Relaxed structures: Zr2Pt2GaAl

One point defect at a time was put into Zr2Pt2GaAl: Al vacancy; Ga-on-Zr antisite. The perfect cell has 36 atoms. Its lattice was held, and the atoms relaxed.

Zr2Pt2GaAl (P-6m2), relaxed in r2SCAN:
{"group": "P-6m2", "cell": {"a": 4.456, "c": 6.027}, "sites": [["Al", "1c", "1/3", "2/3", 0], ["Ga", "1f", "2/3", "1/3", 0.5], ["Pt", "1d", "1/3", "2/3", 0.5], ["Pt", "1e", "2/3", "1/3", 0], ["Zr", "2g", 0, 0, 0.2522]]}

Zr2Pt2GaAl (P-6m2), relaxed in PBEsol:
{"group": "P-6m2", "cell": {"a": 4.465, "c": 5.848}, "sites": [["Al", "1c", "1/3", "2/3", 0], ["Ga", "1f", "2/3", "1/3", 0.5], ["Pt", "1d", "1/3", "2/3", 0.5], ["Pt", "1e", "2/3", "1/3", 0], ["Zr", "2g", 0, 0, 0.2523]]}

A neutral Al vacancy in Zr2Pt2GaAl (P-6m2), 36-atom cell, relaxed in r2SCAN:
{"group": "P-62m", "cell": {"a": 7.718, "c": 12.054}, "sites": [["Al", "1b", 0, 0, 0.5], ["Al", "2c", "1/3", "2/3", 0], ["Al", "2d", "1/3", "2/3", 0.5], ["Ga", "6i", 0, 0.3426, 0.2568], ["Pt", "2e", 0, 0, 0.2615], ["Pt", "3f", 0, 0.344, 0], ["Pt", "3g", 0, 0.3359, 0.5], ["Pt", "4h", "1/3", "2/3", 0.2318], ["Zr", "6i", 0, 0.6662, 0.3701], ["Zr", "6i", 0, 0.7013, 0.1203]]}

A neutral Al vacancy in Zr2Pt2GaAl (P-6m2), 36-atom cell, relaxed in PBEsol:
{"group": "P-62m", "cell": {"a": 7.733, "c": 11.696}, "sites": [["Al", "1b", 0, 0, 0.5], ["Al", "2c", "1/3", "2/3", 0], ["Al", "2d", "1/3", "2/3", 0.5], ["Ga", "6i", 0, 0.6592, 0.2515], ["Pt", "2e", 0, 0, 0.2624], ["Pt", "3f", 0, 0.6544, 0], ["Pt", "3g", 0, 0.6664, 0.5], ["Pt", "4h", "1/3", "2/3", 0.2366], ["Zr", "6i", 0, 0.3025, 0.1191], ["Zr", "6i", 0, 0.3351, 0.3694]]}

A neutral Ga-on-Zr antisite in Zr2Pt2GaAl (P-6m2), 36-atom cell, relaxed in r2SCAN:
{"group": "P31m", "cell": {"a": 7.718, "c": 12.054}, "sites": [["Al", "3c", 0, 0.3271, 0.9805], ["Al", "3c", 0, 0.3313, 0.5076], ["Ga", "1a", 0, 0, 0.8786], ["Ga", "3c", 0, 0.6664, 0.2399], ["Ga", "3c", 0, 0.671, 0.7676], ["Pt", "3c", 0, 0.3304, 0.2626], ["Pt", "3c", 0, 0.3348, 0.7406], ["Pt", "3c", 0, 0.6629, 0.0089], ["Pt", "3c", 0, 0.6678, 0.4924], ["Zr", "1a", 0, 0, 0.1145], ["Zr", "1a", 0, 0, 0.3748], ["Zr", "1a", 0, 0, 0.6413], ["Zr", "2b", "1/3", "2/3", 0.122], ["Zr", "2b", "1/3", "2/3", 0.3743], ["Zr", "2b", "1/3", "2/3", 0.6276], ["Zr", "2b", "1/3", "2/3", 0.8713]]}

A neutral Ga-on-Zr antisite in Zr2Pt2GaAl (P-6m2), 36-atom cell, relaxed in PBEsol:
{"group": "P31m", "cell": {"a": 7.733, "c": 11.696}, "sites": [["Al", "3c", 0, 0.6671, 0.4965], ["Al", "3c", 0, 0.6723, 0.0095], ["Ga", "1a", 0, 0, 0.1216], ["Ga", "3c", 0, 0.3334, 0.2465], ["Ga", "3c", 0, 0.3342, 0.7516], ["Pt", "3c", 0, 0.3318, 0.5029], ["Pt", "3c", 0, 0.3375, 0.9953], ["Pt", "3c", 0, 0.6676, 0.2509], ["Pt", "3c", 0, 0.6694, 0.7491], ["Zr", "1a", 0, 0, 0.3627], ["Zr", "1a", 0, 0, 0.6242], ["Zr", "1a", 0, 0, 0.8795], ["Zr", "2b", "1/3", "2/3", 0.1265], ["Zr", "2b", "1/3", "2/3", 0.3724], ["Zr", "2b", "1/3", "2/3", 0.6267], ["Zr", "2b", "1/3", "2/3", 0.8771]]}
